Computed properties of Sr5MgSn2O (Cm)

This crystal was derived from Ca6Sn2O (P-3m1) by replacing Ca by Sr, then replacing 16.7% of the Sr by Mg in an ordered pattern.

PBEsol: plane-wave DFT (our DFT code), gave the structure
SevenNet-l3i5: machine-learned potential, relaxed for itself
r2SCAN: meta-GGA DFT (our DFT code), relaxed for itself

Computing times, on virtual CPUs of a shared AMD EPYC server
Method | k-points | One run
PBEsol (our DFT code) | 6×6×6 | 2.2 min on 1 CPU
r2SCAN (our DFT code) | 6×6×6 | 2 min on 1 CPU
MS-PBEl (VASP) | 6×6×6 | not given
SevenNet-l3i5 | n/a | under 1 s on 1 CPU
One run is the wall time to compute the 9-atom cell from scratch, at fixed geometry with those k-points, plus any analysis of its bands, orbitals and charges, which differs between methods.

The crystal is monoclinic (Cm). Its primitive cell in POSCAR format:
Sr5MgSn2O
1.0
7.0797 0.1989 0.3241
-3.3676 6.2307 -0.3241
0.2665 -0.1539 5.9087
O Mg Sr Sn
1 1 5 2
Direct
0.0066 0.9934 0.9921
0.1337 0.8663 0.2047
0.8475 0.1525 0.7891
0.163 0.3592 0.2554
0.8564 0.655 0.7372
0.6408 0.837 0.2554
0.345 0.1436 0.7372
0.3458 0.6542 0.7838
0.6611 0.3389 0.2451

At 0 K, PBEsol finds a vibration that is very soft or unstable. Its PBEsol energy of mixing from Sr6Sn2O and Mg6Sn2O in the P-3m1 structure is −18 meV/atom.

Formation energy (eV/atom): PBEsol gives −0.981, SevenNet-l3i5 gives −0.950, r2SCAN gives −1.052
Volume per atom (Å³): PBEsol gives 29.32, SevenNet-l3i5 gives 30.52, r2SCAN gives 30.42

It has no band gap in PBEsol.